Relaxed structures: Ta2WS6

Biaxial strain was applied to Ta2WS6 in the (001) plane. Positive strain is tensile. Indices refer to the conventional cell of the ordered crystal (Cm). On the hexagonal axes of the simpler crystal in which Ta and W aren't told apart, (001) is of the type {0001}. The atoms and the rest of the lattice relaxed, so that the only stress is the imposed one.

Ta2WS6 (Cm), +0.75% biaxial strain in the (001) plane, relaxed in PBE+D3(BJ) (GPAW):
{"group": "Cm", "cell": {"a": 5.683, "b": 9.845, "c": 6.209, "beta": 107.8}, "sites": [["S", "2a", 0.073, 0, 0.2372], ["S", "2a", 0.2481, 0, 0.7632], ["S", "4b", 0.0818, 0.3363, 0.2371], ["S", "4b", 0.2578, 0.3364, 0.7633], ["Ta", "4b", 0.3334, 0.1667, 0.4998], ["W", "2a", 0.333, 0.5, 0.4996]]}

Ta2WS6 (Cm), +1.5% biaxial strain in the (001) plane, relaxed in PBE+D3(BJ) (GPAW):
{"group": "Cm", "cell": {"a": 5.726, "b": 9.918, "c": 6.2, "beta": 107.96}, "sites": [["S", "2a", 0.0732, 0, 0.2381], ["S", "2a", 0.2476, 0, 0.7624], ["S", "4b", 0.0822, 0.3364, 0.2379], ["S", "4b", 0.2576, 0.3365, 0.7625], ["Ta", "4b", 0.3333, 0.1667, 0.4998], ["W", "2a", 0.333, 0.5, 0.4995]]}

Ta2WS6 (Cm), +2.25% biaxial strain in the (001) plane, relaxed in PBE+D3(BJ) (GPAW):
{"group": "Cm", "cell": {"a": 5.768, "b": 9.991, "c": 6.189, "beta": 108.12}, "sites": [["S", "2a", 0.2529, 0.5, 0.2383], ["S", "2a", 0.4266, 0.5, 0.7611], ["S", "4b", 0.2426, 0.1635, 0.2383], ["S", "4b", 0.4175, 0.1636, 0.7613], ["Ta", "4b", 0.1667, 0.3333, 0.5002], ["W", "2a", 0.167, 0, 0.5006]]}

Ta2WS6 (Cm), +2.25% biaxial strain in the (001) plane, other dimensions held, relaxed in PBE+D3(BJ) (GPAW):
{"group": "Cm", "cell": {"a": 5.768, "b": 9.991, "c": 6.229, "beta": 108.02}, "sites": [["S", "2a", 0.2533, 0.5, 0.2399], ["S", "2a", 0.4263, 0.5, 0.7596], ["S", "4b", 0.2431, 0.1635, 0.2399], ["S", "4b", 0.417, 0.1636, 0.7597], ["Ta", "4b", 0.1667, 0.3333, 0.5002], ["W", "2a", 0.1669, 0, 0.5005]]}
